Relaxed structures: SnPtS2Se2

In SnPtS2Se2, every Sn atom was replaced by Ti, V or Hf. Each began in the structure of SnPtS2Se2, and the atoms and the lattice relaxed within its symmetry.

SnPtS2Se2 (P3m1), relaxed in rev-vdW-DF2 (VASP):
{"group": "P3m1", "cell": {"a": 3.723, "c": 11.008}, "sites": [["Pt", "1a", 0, 0, 0.4966], ["S", "1c", "2/3", "1/3", 0.39], ["S", "1c", "2/3", "1/3", 0.8595], ["Se", "1b", "1/3", "2/3", 0.1437], ["Se", "1b", "1/3", "2/3", 0.6148], ["Sn", "1a", 0, 0, 0.9955]]}

TiPtS2Se2 (P3m1), relaxed in rev-vdW-DF2 (VASP):
{"group": "P3m1", "cell": {"a": 3.571, "c": 10.971}, "sites": [["Pt", "1a", 0, 0, 0.4933], ["S", "1c", "2/3", "1/3", 0.3798], ["S", "1c", "2/3", "1/3", 0.8747], ["Se", "1b", "1/3", "2/3", 0.137], ["Se", "1b", "1/3", "2/3", 0.6207], ["Ti", "1a", 0, 0, 0.9945]]}

HfPtS2Se2 (P3m1), relaxed in rev-vdW-DF2 (VASP):
{"group": "P3m1", "cell": {"a": 3.659, "c": 11.275}, "sites": [["Hf", "1a", 0, 0, 0.9957], ["Pt", "1a", 0, 0, 0.494], ["S", "1c", "2/3", "1/3", 0.3873], ["S", "1c", "2/3", "1/3", 0.8699], ["Se", "1b", "1/3", "2/3", 0.1404], ["Se", "1b", "1/3", "2/3", 0.6128]]}

TiPtS2Se2 (P3m1), held on the lattice of SnPtS2Se2, relaxed in rev-vdW-DF2 (VASP):
{"group": "P3m1", "cell": {"a": 3.725, "c": 10.987}, "sites": [["Pt", "1a", 0, 0, 0.4933], ["S", "1c", "2/3", "1/3", 0.3862], ["S", "1c", "2/3", "1/3", 0.8815], ["Se", "1b", "1/3", "2/3", 0.1325], ["Se", "1b", "1/3", "2/3", 0.6124], ["Ti", "1a", 0, 0, 0.9941]]}
